Relaxed structures: Mg2BeHgZn2Te6

Shear strain was applied to Mg2BeHgZn2Te6 between [100] and [010]. The strain is the decrease of the right angle between them, in hundredths of a radian. Indices refer to the conventional cell of the ordered crystal (C2). Only the atoms relaxed in the strained cells.

Mg2BeHgZn2Te6 (C2), relaxed in r2SCAN:
{"group": "C2", "cell": {"a": 6.22, "b": 18.681, "c": 6.227, "beta": 90.1}, "sites": [["Be", "2a", 0, 0.4954, 0], ["Hg", "2b", 0, 0.998, 0.5], ["Mg", "2a", 0, 0.1681, 0], ["Mg", "2b", 0, 0.664, 0.5], ["Te", "4c", 0.225, 0.576, 0.7789], ["Te", "4c", 0.2286, 0.417, 0.2268], ["Te", "4c", 0.2486, 0.7568, 0.2576], ["Zn", "2a", 0, 0.8361, 0], ["Zn", "2b", 0, 0.3388, 0.5]]}

Mg2BeHgZn2Te6 (C2), +2.25% shear strain between [100] and [010], relaxed in r2SCAN:
12
Lattice="0.0117 0.0001 -6.2277 6.2209 0.0697 0.0003 -3.216 -9.3754 -0.0002" pbc="T T T"
Te -1.495 -7.936 -4.836
Te 4.523 -1.502 -4.808
Te 1.52 -4.526 -4.609
Mg -0.059 -6.277 -3.139
Zn 3.092 -2.977 -3.115
Hg 6.21 0.032 -3.127
Te 4.643 -4.492 -1.59
Te 1.298 -7.904 -1.363
Te 1.672 -1.528 -1.405
Mg 3.037 -6.166 -0.03
Zn -0.02 -3.062 -0.004
Be 3.099 -0.05 0.001

Mg2BeHgZn2Te6 (C2), +2.25% shear strain between [100] and [010], relaxed in PBEsol:
12
Lattice="0.0118 0.0001 -6.1721 6.1641 0.0693 0.0001 -3.1867 -9.3336 0" pbc="T T T"
Te -1.483 -7.921 -4.8
Te 4.485 -1.492 -4.763
Te 1.509 -4.492 -4.564
Mg -0.058 -6.256 -3.117
Zn 3.068 -2.956 -3.087
Hg 6.15 0.041 -3.094
Te 4.608 -4.458 -1.577
Te 1.654 -1.519 -1.395
Te 1.276 -7.886 -1.339
Mg 3.009 -6.134 -0.035
Zn -0.017 -3.043 -0.003
Be 3.067 -0.067 0

Mg2BeHgZn2Te6 (C2), +4.5% shear strain between [100] and [010], relaxed in r2SCAN:
12
Lattice="0.0117 0.0003 -6.2277 6.2209 0.1393 0.0003 -3.3216 -9.4102 -0.0002" pbc="T T T"
Be 3.099 -0.015 -6.227
Te -1.6 -7.951 -4.821
Te 4.504 -1.455 -4.801
Te 1.486 -4.51 -4.594
Mg -0.123 -6.277 -3.163
Zn 3.067 -2.942 -3.116
Hg 6.193 0.101 -3.141
Te -1.614 -4.58 -1.576
Te 1.652 -1.505 -1.398
Te 1.195 -7.888 -1.347
Mg 2.963 -6.13 -0.059
Zn -0.04 -3.062 -0.009

Mg2BeHgZn2Te6 (C2), +4.5% shear strain between [100] and [010], relaxed in PBEsol:
12
Lattice="0.0118 0.0003 -6.1721 6.1641 0.1387 0.0001 -3.2913 -9.3683 0" pbc="T T T"
Te -1.593 -7.937 -4.784
Te 4.467 -1.444 -4.757
Te 1.48 -4.476 -4.548
Mg -0.122 -6.257 -3.148
Zn 3.048 -2.92 -3.088
Hg 6.128 0.11 -3.103
Te -1.586 -4.546 -1.562
Te 1.635 -1.497 -1.388
Te 1.168 -7.868 -1.323
Mg 2.936 -6.099 -0.068
Zn -0.033 -3.043 -0.006
Be 3.053 -0.031 0

Mg2BeHgZn2Te6 (C2), +6.75% shear strain between [100] and [010], relaxed in r2SCAN:
12
Lattice="0.0117 0.0004 -6.2277 6.2209 0.209 0.0003 -3.4272 -9.4451 -0.0002" pbc="T T T"
Be 3.087 0.021 -6.227
Te -1.703 -7.964 -4.806
Te 4.485 -1.408 -4.794
Te 1.45 -4.493 -4.579
Mg -0.189 -6.278 -3.187
Hg 6.177 0.17 -3.156
Zn 3.043 -2.906 -3.117
Te -1.65 -4.598 -1.561
Te 1.632 -1.483 -1.39
Te 1.093 -7.872 -1.333
Mg 2.889 -6.095 -0.087
Zn -0.06 -3.062 -0.014

Mg2BeHgZn2Te6 (C2), +6.75% shear strain between [100] and [010], relaxed in PBEsol:
12
Lattice="0.0118 0.0004 -6.1721 6.1641 0.208 0.0001 -3.3959 -9.403 0" pbc="T T T"
Te -1.701 -7.952 -4.769
Te 4.449 -1.396 -4.75
Te 1.449 -4.46 -4.532
Mg -0.186 -6.259 -3.177
Zn 3.028 -2.885 -3.089
Hg 6.108 0.179 -3.112
Te -1.617 -4.565 -1.548
Te 1.617 -1.476 -1.38
Te 1.061 -7.849 -1.306
Mg 2.863 -6.063 -0.101
Zn -0.05 -3.044 -0.01
Be 3.039 0.004 0
